Relaxed structures: ScB2

In ScB2, one Sc atom in 18 was replaced by Mo or Lu. All runs used one cell of 54 atoms, in which the atoms and the lattice relaxed.

Mo substituting for Sc in ScB2 (P6/mmm), 1 in 18, relaxed in r2SCAN:
{"group": "R-3m", "cell": {"a": 9.392, "c": 21.037}, "sites": [["B", "18h", 0.1097, 0.2195, 0.9173], ["B", "18h", 0.1098, 0.2196, 0.0826], ["B", "18h", 0.1107, 0.5554, 0.0832], ["B", "18h", 0.1107, 0.5554, 0.917], ["B", "18h", 0.1109, 0.5555, 0.2506], ["B", "18h", 0.111, 0.5555, 0.4159], ["Mo", "3a", 0, 0, 0], ["Sc", "3b", 0, 0, 0.5], ["Sc", "6c", 0, 0, 0.1662], ["Sc", "6c", 0, 0, 0.3331], ["Sc", "18f", 0, 0.3305, 0], ["Sc", "18g", 0, 0.3339, 0.5]]}

Mo substituting for Sc in ScB2 (P6/mmm), 1 in 18, relaxed in PBEsol:
{"group": "R-3m", "cell": {"a": 9.347, "c": 20.772}, "sites": [["B", "18h", 0.1099, 0.2198, 0.9176], ["B", "18h", 0.1099, 0.2198, 0.0824], ["B", "18h", 0.1108, 0.5554, 0.0832], ["B", "18h", 0.1108, 0.5554, 0.917], ["B", "18h", 0.111, 0.5555, 0.2505], ["B", "18h", 0.1111, 0.5555, 0.4159], ["Mo", "3a", 0, 0, 0], ["Sc", "3b", 0, 0, 0.5], ["Sc", "6c", 0, 0, 0.1661], ["Sc", "6c", 0, 0, 0.3331], ["Sc", "18f", 0, 0.331, 0], ["Sc", "18g", 0, 0.334, 0.5]]}

Mo substituting for Sc in ScB2 (P6/mmm), 1 in 18, relaxed in HSE06:
{"group": "R-3m", "cell": {"a": 9.374, "c": 20.935}, "sites": [["B", "18h", 0.1096, 0.2192, 0.9173], ["B", "18h", 0.1097, 0.2193, 0.0827], ["B", "18h", 0.1107, 0.5554, 0.917], ["B", "18h", 0.1107, 0.5554, 0.0832], ["B", "18h", 0.1109, 0.5554, 0.4158], ["B", "18h", 0.1109, 0.5554, 0.2506], ["Mo", "3a", 0, 0, 0], ["Sc", "3b", 0, 0, 0.5], ["Sc", "6c", 0, 0, 0.1662], ["Sc", "6c", 0, 0, 0.3331], ["Sc", "18f", 0, 0.3303, 0], ["Sc", "18g", 0, 0.3338, 0.5]]}

Lu substituting for Sc in ScB2 (P6/mmm), 1 in 18, relaxed in r2SCAN:
{"group": "R-3m", "cell": {"a": 9.443, "c": 21.214}, "sites": [["B", "18h", 0.1097, 0.5548, 0.5827], ["B", "18h", 0.1097, 0.5548, 0.7507], ["B", "18h", 0.1109, 0.2219, 0.5832], ["B", "18h", 0.111, 0.222, 0.7502], ["B", "18h", 0.111, 0.222, 0.4167], ["B", "18h", 0.1111, 0.2221, 0.2499], ["Lu", "3a", 0, 0, 0], ["Sc", "3b", 0, 0, 0.5], ["Sc", "6c", 0, 0, 0.1667], ["Sc", "6c", 0, 0, 0.3333], ["Sc", "18f", 0, 0.3341, 0], ["Sc", "18g", 0, 0.333, 0.5]]}

Lu substituting for Sc in ScB2 (P6/mmm), 1 in 18, relaxed in PBEsol:
{"group": "R-3m", "cell": {"a": 9.392, "c": 20.969}, "sites": [["B", "18h", 0.1098, 0.5549, 0.5826], ["B", "18h", 0.1098, 0.5549, 0.7507], ["B", "18h", 0.1109, 0.2219, 0.5832], ["B", "18h", 0.111, 0.222, 0.7502], ["B", "18h", 0.111, 0.2221, 0.4167], ["B", "18h", 0.1111, 0.2222, 0.2499], ["Lu", "3a", 0, 0, 0], ["Sc", "3b", 0, 0, 0.5], ["Sc", "6c", 0, 0, 0.1668], ["Sc", "6c", 0, 0, 0.3333], ["Sc", "18f", 0, 0.3341, 0], ["Sc", "18g", 0, 0.333, 0.5]]}

Lu substituting for Sc in ScB2 (P6/mmm), 1 in 18, relaxed in HSE06:
{"group": "R-3m", "cell": {"a": 9.429, "c": 21.127}, "sites": [["B", "18h", 0.1095, 0.5547, 0.5825], ["B", "18h", 0.1095, 0.5548, 0.7509], ["B", "18h", 0.1109, 0.2218, 0.5832], ["B", "18h", 0.111, 0.2219, 0.7502], ["B", "18h", 0.111, 0.222, 0.4167], ["B", "18h", 0.111, 0.2221, 0.2499], ["Lu", "3a", 0, 0, 0], ["Sc", "3b", 0, 0, 0.5], ["Sc", "6c", 0, 0, 0.1667], ["Sc", "6c", 0, 0, 0.3333], ["Sc", "18f", 0, 0.3342, 0], ["Sc", "18g", 0, 0.333, 0.5]]}
